Relaxed structures: SiGe

In SiGe, every Ge atom was replaced by C or Sn. Each began in the structure of SiGe, and the atoms and the lattice relaxed within its symmetry.

SiSn (P-3m1), unstable to distortion according to a learned potential, relaxed in PBEsol (VASP):
{"group": "P-3m1", "cell": {"a": 4.15, "c": 7.099}, "sites": [["Si", "2d", "1/3", "2/3", 0.5435], ["Sn", "2d", "1/3", "2/3", 0.9086]]}
